Trigonal Hf2Mo3Pt from first principles

Hf2Mo3Pt was built from Hf2V3Pt (R-3m) by replacing V by Ta, then replacing Ta by Mo.

Our DFT code relaxed the cell in r2SCAN, with our DFT code's soft PAW datasets, plane waves to 500 eV, Gaussian smearing of 0.1 eV. That geometry also served for RPA@r2SCAN (VASP). A copy was also relaxed with the hybrid HSE06 (our DFT code) and PBEsol (our DFT code).

Computing times, on virtual CPUs of a shared AMD EPYC server
Method | k-points | One run
r2SCAN (our DFT code) | 8×8×8 | 48 s on 1 CPU
r2SCAN (VASP) | 8×8×8 | not given
PBEsol (our DFT code) | 8×8×8 | 27 s on 1 CPU
r2SCAN+SOC (our DFT code) | 8×8×8 | 95 s on 2 CPUs
MS-B86bl (VASP) | 8×8×8 | not given
HSE06 (our DFT code) | 7×7×7 | 80 s on 6 CPUs
HSEsol (our DFT code) | 7×7×7 | 65 s on 6 CPUs
RPA@r2SCAN (VASP) | n/a | not given
PBEsol+DMFT (w2dynamics) | 8×8×8 | not given
One run is the wall time to compute the 6-atom cell from scratch, at fixed geometry with those k-points, plus any analysis of its bands, orbitals and charges, which differs between methods. The RPA's time for a cell covers about twenty starts of its program, on the primitive cell and several k-meshes, which count as one run. DMFT's k-points and times are for primitive cells, which can have fewer atoms, and one run covers its bands and all the iterations of its loop.

The RPA's numerical error is about 5 meV per atom in a crystal with a clear gap and 15 in one without, or at times three times that, so it doesn't resolve smaller differences. HSE06 tends to make a metal's bands too wide and its moments too large, so a GGA is often nearer to measurement. The density of states is a broadened average over interpolated bands, and can be 20% or more from the value at the Fermi level itself.

Property | r2SCAN | HSE06 | PBEsol | RPA@r2SCAN
Formation energy (eV/atom) | −0.362 | −0.349 | −0.352 | −0.310
Volume per atom (Å³) | 17.61 | 17.50 | 17.28 | n/a
Bulk modulus (GPa) | n/a | 219 | 218 | n/a
Density of states at E_F (states/eV per atom) | 0.86 | 0.70 | 0.91 | n/a
Shear modulus (GPa) | n/a | 70 | 74 | n/a
Debye temperature from elasticity (K) | n/a | 297 | 304 | n/a
Highest phonon at Γ (cm⁻¹) | 294 | 290 | 304 | n/a

It has no band gap in r2SCAN, and the states at the Fermi level are mainly Mo d and Hf d. It has none in HSE06 or HSEsol either. Dynamical mean-field theory (PBEsol+DMFT in w2dynamics; U = 3.2 eV and J = 0.53 eV on Mo d) describes the paramagnet at 600 K. Such results depend on U and J. The paramagnet is a Fermi liquid. It has a mass enhancement of 1.1 and no large unscreened d moment.

At 0 K, r2SCAN finds no imaginary vibration at the zone centre.

The crystal is trigonal, R-3m (No. 166, hexagonal axes), with a = 5.161 Å, c = 13.746 Å. Its sites are Mo 9d (0, 1/2, 1/2); Hf 6c (0, 0, 0.3760); Pt 3a (0, 0, 0).